Relaxed structures: HfTi2In

In HfTi2In, every In atom was replaced by Zn, Ga or Sn. Each began in the structure of HfTi2In, and the atoms and the lattice relaxed within its symmetry.

HfTi2In (Pmmm), relaxed in LDA (GPAW):
{"group": "Pmmm", "cell": {"a": 3.054, "b": 3.744, "c": 6.299}, "sites": [["Hf", "1a", 0, 0, 0], ["In", "1c", 0, 0, 0.5], ["Ti", "2t", 0.5, 0.5, 0.2489]]}

HfTi2In (Pmmm), relaxed in r2SCAN (our DFT code):
{"group": "Pmmm", "cell": {"a": 3.139, "b": 3.872, "c": 6.37}, "sites": [["Hf", "1a", 0, 0, 0], ["In", "1c", 0, 0, 0.5], ["Ti", "2t", 0.5, 0.5, 0.246]]}

HfTi2In (Pmmm), relaxed in HSE06 (our DFT code):
{"group": "Pmmm", "cell": {"a": 3.116, "b": 3.975, "c": 6.291}, "sites": [["Hf", "1a", 0, 0, 0], ["In", "1c", 0, 0, 0.5], ["Ti", "2t", 0.5, 0.5, 0.2424]]}

HfTi2In (Pmmm), relaxed in rev-vdW-DF2 (CP2K):
{"group": "Pmmm", "cell": {"a": 3.133, "b": 3.828, "c": 6.428}, "sites": [["Hf", "1a", 0, 0, 0], ["In", "1c", 0, 0, 0.5], ["Ti", "2t", 0.5, 0.5, 0.2466]]}

HfTi2Zn (P4/mmm), relaxed in PBEsol (our DFT code):
{"group": "P4/mmm", "cell": {"a": 3.018, "c": 7.527}, "sites": [["Hf", "1a", 0, 0, 0], ["Ti", "2h", 0.5, 0.5, 0.2734], ["Zn", "1b", 0, 0, 0.5]]}

HfTi2Zn (P4/mmm), relaxed in GAM (VASP):
{"group": "P4/mmm", "cell": {"a": 3.074, "c": 7.676}, "sites": [["Hf", "1a", 0, 0, 0], ["Ti", "2h", 0.5, 0.5, 0.2717], ["Zn", "1b", 0, 0, 0.5]]}

HfTi2Zn (P4/mmm), relaxed in r2SCAN (our DFT code):
{"group": "P4/mmm", "cell": {"a": 3.054, "c": 7.575}, "sites": [["Hf", "1a", 0, 0, 0], ["Ti", "2h", 0.5, 0.5, 0.2745], ["Zn", "1b", 0, 0, 0.5]]}

HfTi2Zn (P4/mmm), relaxed in HSE06 (our DFT code):
{"group": "P4/mmm", "cell": {"a": 3.056, "c": 7.645}, "sites": [["Hf", "1a", 0, 0, 0], ["Ti", "2h", 0.5, 0.5, 0.2724], ["Zn", "1b", 0, 0, 0.5]]}

HfTi2Zn (P4/mmm), relaxed in rev-vdW-DF2 (CP2K):
{"group": "P4/mmm", "cell": {"a": 3.047, "c": 7.59}, "sites": [["Hf", "1a", 0, 0, 0], ["Ti", "2h", 0.5, 0.5, 0.2724], ["Zn", "1b", 0, 0, 0.5]]}

HfTi2Ga (Pmmm), relaxed in GAM (VASP):
{"group": "Pmmm", "cell": {"a": 3.089, "b": 3.626, "c": 6.373}, "sites": [["Ga", "1c", 0, 0, 0.5], ["Hf", "1a", 0, 0, 0], ["Ti", "2t", 0.5, 0.5, 0.2722]]}

HfTi2Ga (Pmmm), relaxed in r2SCAN (our DFT code):
{"group": "Pmmm", "cell": {"a": 3.053, "b": 3.633, "c": 6.323}, "sites": [["Ga", "1c", 0, 0, 0.5], ["Hf", "1a", 0, 0, 0], ["Ti", "2t", 0.5, 0.5, 0.2722]]}

HfTi2Ga (Pmmm), relaxed in HSE06 (our DFT code):
{"group": "Pmmm", "cell": {"a": 3.079, "b": 3.543, "c": 6.477}, "sites": [["Ga", "1c", 0, 0, 0.5], ["Hf", "1a", 0, 0, 0], ["Ti", "2t", 0.5, 0.5, 0.2764]]}

HfTi2Ga (Pmmm), relaxed in rev-vdW-DF2 (CP2K):
{"group": "Pmmm", "cell": {"a": 3.046, "b": 3.65, "c": 6.288}, "sites": [["Ga", "1c", 0, 0, 0.5], ["Hf", "1a", 0, 0, 0], ["Ti", "2t", 0.5, 0.5, 0.2722]]}

HfTi2Sn (Pmmm), relaxed in LDA (GPAW):
{"group": "Pmmm", "cell": {"a": 3.176, "b": 3.667, "c": 6.202}, "sites": [["Hf", "1a", 0, 0, 0], ["Sn", "1c", 0, 0, 0.5], ["Ti", "2t", 0.5, 0.5, 0.2539]]}

HfTi2Sn (Pmmm), relaxed in GAM (VASP):
{"group": "Pmmm", "cell": {"a": 3.237, "b": 3.762, "c": 6.372}, "sites": [["Hf", "1a", 0, 0, 0], ["Sn", "1c", 0, 0, 0.5], ["Ti", "2t", 0.5, 0.5, 0.2546]]}

HfTi2Sn (Pmmm), relaxed in r2SCAN (our DFT code):
{"group": "Pmmm", "cell": {"a": 3.218, "b": 3.78, "c": 6.332}, "sites": [["Hf", "1a", 0, 0, 0], ["Sn", "1c", 0, 0, 0.5], ["Ti", "2t", 0.5, 0.5, 0.2532]]}

HfTi2Sn (Pmmm), relaxed in HSE06 (our DFT code):
{"group": "Pmmm", "cell": {"a": 3.199, "b": 3.788, "c": 6.354}, "sites": [["Hf", "1a", 0, 0, 0], ["Sn", "1c", 0, 0, 0.5], ["Ti", "2t", 0.5, 0.5, 0.2528]]}

HfTi2Sn (Pmmm), relaxed in rev-vdW-DF2 (CP2K):
{"group": "Pmmm", "cell": {"a": 3.236, "b": 3.772, "c": 6.387}, "sites": [["Hf", "1a", 0, 0, 0], ["Sn", "1c", 0, 0, 0.5], ["Ti", "2t", 0.5, 0.5, 0.2501]]}
